Crystal record: SrCaC4N4S4 (C2)

This crystal was modelled from PbC2N2S2 (C2/c) by replacing 50% of the Pb by Ba in an ordered pattern, then replacing Ba by Ca, then replacing Pb by Sr.

Method
Structure relaxed by HSE06 in our DFT code. Relaxed separately: r2SCAN (our DFT code) and the machine-learned potential PET-OMAD-S.

Computing times, on virtual CPUs of a shared AMD EPYC server
Method | k-points | One run
HSE06 (our DFT code) | 3×3×2 | 71 s on 1 CPU
r2SCAN (our DFT code) | 5×5×4 | 73 s on 1 CPU
SCAN (VASP) | 5×5×4 | not given
DSH (VASP) | 3×3×2 | not given
PET-OMAD-S | n/a | under 1 s on 1 CPU
One run is the wall time to compute the 14-atom cell from scratch, at fixed geometry with those k-points, plus any analysis of its bands, orbitals and charges, which differs between methods. One run of DSH (VASP) leaves out the run for its permittivity. Semilocal runs correct the energies, forces and stresses of HSE06 (our DFT code) for a coarse k-mesh, and a single run's time leaves them out.

The formation energy's elemental references include diamond-cubic C and the S8 molecule. The HSE06 k-mesh is coarse, which can put its gap about 0.05 eV off.

Structure
The crystal is monoclinic (C2). Its primitive cell in extended XYZ format, in Å:
14
Lattice="5.0425 -3.2423 0.1324 5.0425 3.2423 0.1324 -0.1217 0 8.027" pbc="T T T"
C 6.117 -0.926 7.414
C 3.85 0.93 0.974
C 3.786 -0.926 4.891
C 6.174 0.93 3.305
N 5.526 -1.834 7.861
N 4.435 1.886 0.626
N 4.377 -1.834 4.444
N 5.589 1.886 3.652
S 7.014 -0.363 2.8
S 2.952 0.314 5.527
S 3.01 -0.363 1.478
S 6.951 0.314 6.778
Ca 5.012 -2.649 2.139
Sr 4.951 2.634 6.153

Sr has 4 N at 2.69 to 2.70 Å; Ca has 4 N at 2.53 Å.

Properties
Band gap (eV): HSE06 gives 4.81, r2SCAN gives 4.00
Formation energy (eV/atom): HSE06 gives −0.457, r2SCAN gives −0.583, PET-OMAD-S gives −0.452
Volume per atom (Å³): HSE06 gives 18.75, r2SCAN gives 18.29, PET-OMAD-S gives 17.69
Bulk modulus (GPa): PET-OMAD-S gives 23
Shear modulus (GPa): PET-OMAD-S gives 15
Debye temperature from elasticity (K): PET-OMAD-S gives 311

In HSE06 the gap is indirect. The hybrid DSH in the program VASP disagrees on the band gap, giving 6.30 eV.

Stability
At 0 K, HSE06 finds no imaginary vibration at the zone centre.